Computed properties of PdTa2S5Se (Cm)

The starting structure is that of Ta2PdS6 (C2/m), with 1/6 of the S replaced by Se in one ordered arrangement.

How was it computed?
GPAW relaxed the cell in PBE+D3(BJ), with GPAW's PBE PAW data sets, plane waves to 500 eV, Gaussian smearing of 0.1 eV, D3(BJ) dispersion.

Computing times, on virtual CPUs of a shared server
Method | k-points | One run
PBE+D3(BJ) (GPAW) | 10×10×10 | 9.4 min on 8 CPUs
One run is the wall time to compute the 9-atom cell from scratch, at fixed geometry with those k-points, plus any analysis of its bands, orbitals and charges, which differs between methods.

The density of states is a broadened average over interpolated bands, and can be 20% or more from the value at the Fermi level itself. The formation energy's elemental references include the S8 molecule. The k-mesh alone can make changes of about 3% in the density of states, so its trend here is hardly resolved. A review of the runs doubts the density of states, as the k-mesh, or the interpolation on it, may be too coarse.

Where are the atoms?
Monoclinic, Cm (No. 8), with a = 11.763 Å, b = 3.255 Å, c = 9.852 Å, β = 114.4°
S 2a (0.3429, 0, 0.457), 2a (0.9922, 0, 0.755), 2a (0.6632, 0, 0.544), 2a (0.2162, 0, 0.123), 2a (0.7809, 0, 0.874)
Se 2a (0.9997, 0, 0.247)
Pd 2a (0.9983, 0, 0.997)
Ta 2a (0.6865, 0, 0.294), 2a (0.3202, 0, 0.709)

What does the calculation predict?
Formation energy (eV/atom): PBE+D3(BJ) gives −0.923
Volume per atom (Å³): PBE+D3(BJ) gives 19.09
Density of states at E_F (states/eV per atom): PBE+D3(BJ) gives 0.14

It has no band gap in PBE+D3(BJ), and the states at the Fermi level are mainly Ta d and S p.